FeTiF6 (P-1)

This crystal was built from MnSnF6 (R-3) by replacing Sn by Ti, then replacing Mn by Fe.

Method
The geometry is from PBEsol (our DFT code, 420 eV cutoff) under symmetry constraints. Values from the machine-learned potential CHGNet 0.3.0 follow a separate relaxation.

Computing times, on virtual CPUs of a shared AMD EPYC server
Method | k-points | One run
PBEsol (our DFT code) | 6×6×4 | 2.2 min on 2 CPUs
MS1 (VASP) | 6×6×4 | not given
HSE06 (our DFT code) | 6×6×4 | 6.4 min on 12 CPUs
CHGNet 0.3.0 | n/a | under 1 s on 1 CPU
PBEsol+DMFT (w2dynamics) | 8×8×8 | not given
One run is the wall time to compute the 16-atom cell from scratch, at fixed geometry with those k-points, plus any analysis of its bands, orbitals and charges, which differs between methods. DMFT's k-points and times are for primitive cells, which can have fewer atoms, and one run covers its bands and all the iterations of its loop.

The relaxed crystal lies within 0.1 Å of the higher symmetry R-3. In a test of crystals so near a higher symmetry, about one in twenty had stopped over 1 meV per atom short of its minimum. PBEsol often misses the gap of magnetic compounds like this one. The density of states is a broadened average over interpolated bands, and can be 20% or more from the value at the Fermi level itself. Bulk FeTiF6 was computed with one antiparallel order, which can lower its symmetry. At its relaxed geometry under PBEsol, the parallel order ends about 70 meV per magnetic atom lower, so the moment, gap and stability given are not the ground state's.

Structure
The crystal is triclinic (P-1). Its 16-atom cell in extended XYZ format, in Å:
16
Lattice="2.7427 -4.7504 0.0022 -2.7334 -1.5759 -4.4755 5.485 3.169 -4.4926" pbc="T T T"
F 2.607 0.035 -3.314
F 2.887 -3.192 -5.652
F 4.22 -2.294 -3.337
F 1.274 -0.863 -5.629
F 4.133 2.22 -3.346
F 1.361 -5.377 -5.62
F 5.354 -1.544 -7.797
F 0.14 -1.614 -1.169
F -1.261 -2.291 -3.329
F 6.755 -0.866 -5.637
F 1.395 -2.528 -3.337
F 4.099 -0.63 -5.629
Fe 0 0 0
Fe 2.747 -1.579 -4.483
Ti 2.743 1.584 -2.246
Ti 0.005 -3.163 -2.237

Properties
Formation energy (eV/atom): PBEsol gives −2.853
Volume per atom (Å³): PBEsol gives 14.58, CHGNet 0.3.0 gives 14.90
Density of states within 0.4 eV of E_F (states/eV per atom): PBEsol gives 0.49

It has no band gap in PBEsol, and the states at the Fermi level are mainly Fe d. r2SCAN in the program VASP has no result, as it failed a test of convergence. Dynamical mean-field theory (PBEsol+DMFT in w2dynamics; U = 7.2 eV and J = 0.82 eV on Fe d; U = 4.6 eV and J = 0.57 eV on Ti d; a static U of 12 eV on F p) describes the paramagnet at 600 K. Such results depend on U and J, and a gap is typically 0.6 eV off. The paramagnet is an insulator, whose states are 96% Fe and Ti d just below the gap and 93% just above. It has a gap of about 2.4 eV and unscreened d moments of up to 3.9 μB.

Stability
At 0 K, CHGNet 0.3.0 finds almost no stiffness against one strain.